Trigonal BaIrPtSe6 from first principles

This crystal was built from BaIrPtO6 (P312) by replacing O by Se.

How was it computed?
We optimised the atoms and lattice with plane-wave r2SCAN in VASP, keeping the symmetry. We then ran the hybrid HSE06 (VASP) on the result. For comparison we relaxed it with PBEsol (GPAW).

Computing times, on virtual CPUs of a shared AMD EPYC server
Method | k-points | One run
r2SCAN (VASP) | 6×6×5 | not given
r2SCAN (GPAW) | 6×6×5 | 17 min on 8 CPUs
PBEsol (GPAW) | 6×6×5 | 1.9 min on 6 CPUs
LAK (VASP) | 6×6×5 | not given
mTASK (VASP) | 6×6×5 | not given
HSE06 (VASP) | 6×6×6 | not given
One run is the wall time to compute the 9-atom cell from scratch, at fixed geometry with those k-points, plus any analysis of its bands, orbitals and charges, which differs between methods. HSE06 (VASP) takes its exact exchange from every second k-point along each axis.

A machine-learned potential finds that this structure, once disturbed, distorts and gains at least 8 meV per atom. HSE06 tends to make a metal's bands too wide and its moments too large, so a GGA is often nearer to measurement. The density of states is a broadened average over interpolated bands, and can be 20% or more from the value at the Fermi level itself.

Where are the atoms?
The crystal is trigonal (P312). Its primitive cell in POSCAR format:
BaIrPtSe6
1.0
-3.1931 5.5307 0
-3.1931 -5.5307 0
0 0 7.3548
Se Ba Ir Pt
6 1 1 1
Direct
0.3814 0.0023 0.6975
0.9977 0.3791 0.6975
0.6209 0.6186 0.6975
0.9977 0.6186 0.3025
0.6209 0.0023 0.3025
0.3814 0.3791 0.3025
0 0 0
0.6667 0.3333 0.5
0.3333 0.6667 0.5

What does the calculation predict?
Property | Method and value
Formation energy (eV/atom) | r2SCAN gives −0.567, PBEsol gives −0.445
Volume per atom (Å³) | r2SCAN gives 28.86, PBEsol gives 28.07
Density of states at E_F (states/eV per atom) | r2SCAN gives 0.80, HSE06 gives 0.54, PBEsol gives 0.79

It has no band gap in r2SCAN, and the states at the Fermi level are mainly Se p and Ir d. It has none in HSE06 either. The machine-learned potential MACE-MPA-0 has no result, as it relaxes the crystal to another structure.